Relaxed structures: FePtNi2

In FePtNi2, a fraction x of the Pt atoms was replaced by Co. Every composition used one cell of 12 atoms with 3 of these sites, and the atoms and the lattice relaxed.

FePtNi2 (Pm), spin-polarized, relaxed in PBEsol (VASP):
{"group": "Pm", "cell": {"a": 5.113, "b": 3.63, "c": 8.101, "beta": 108.41}, "sites": [["Fe", "1b", 0.1673, 0.5, 0.8328], ["Fe", "1b", 0.6656, 0.5, 0.8289], ["Fe", "1b", 0.8355, 0.5, 0.1715], ["Ni", "1a", 0.1669, 0, 0.333], ["Ni", "1a", 0.499, 0, 0.0011], ["Ni", "1a", 0.8322, 0, 0.6659], ["Ni", "1b", 0.334, 0.5, 0.1675], ["Ni", "1b", 0.5018, 0.5, 0.5019], ["Ni", "1b", 0.9989, 0.5, 0.4977], ["Pt", "1a", 0.0013, 0, 0.0012], ["Pt", "1a", 0.3318, 0, 0.6652], ["Pt", "1a", 0.6657, 0, 0.3334]]}

Fe3CoPt2Ni6 (Pm), spin-polarized, relaxed in PBEsol (VASP):
{"group": "Pm", "cell": {"a": 5.078, "b": 3.546, "c": 8.017, "beta": 107.79}, "sites": [["Co", "1a", 0.0035, 0, 0.0022], ["Fe", "1b", 0.1583, 0.5, 0.8425], ["Fe", "1b", 0.6728, 0.5, 0.8354], ["Fe", "1b", 0.8445, 0.5, 0.1613], ["Ni", "1a", "1/6", 0, 0.3275], ["Ni", "1a", 0.4997, 0, 0.0011], ["Ni", "1a", 0.8326, 0, 0.6719], ["Ni", "1b", 0.3237, 0.5, 0.1607], ["Ni", "1b", 0.5016, 0.5, 0.5014], ["Ni", "1b", 0.9993, 0.5, 0.497], ["Pt", "1a", 0.3304, 0, 0.6683], ["Pt", "1a", 0.6669, 0, 0.3306]]}

FeCoNi2 (Pm), spin-polarized, relaxed in PBEsol (VASP) (doubtful: it relaxed to a cell whose proportions differ from the given one's by over 8%):
{"group": "Pm", "cell": {"a": 4.951, "b": 3.434, "c": 7.838, "beta": 107.88}, "sites": [["Co", "1a", 0.333, 0, 0.6655], ["Co", "1a", 0.6669, 0, 0.3332], ["Co", "1a", 0.999, 0, 0.0008], ["Fe", "1b", 0.1659, 0.5, 0.8351], ["Fe", "1b", 0.6615, 0.5, 0.828], ["Fe", "1b", 0.8358, 0.5, 0.1694], ["Ni", "1a", 0.1701, 0, 0.3342], ["Ni", "1a", 0.4974, 0, 0.0026], ["Ni", "1a", 0.8322, 0, 0.6639], ["Ni", "1b", 0.0019, 0.5, 0.4988], ["Ni", "1b", 0.3342, 0.5, 0.1679], ["Ni", "1b", 0.5021, 0.5, 0.5006]]}
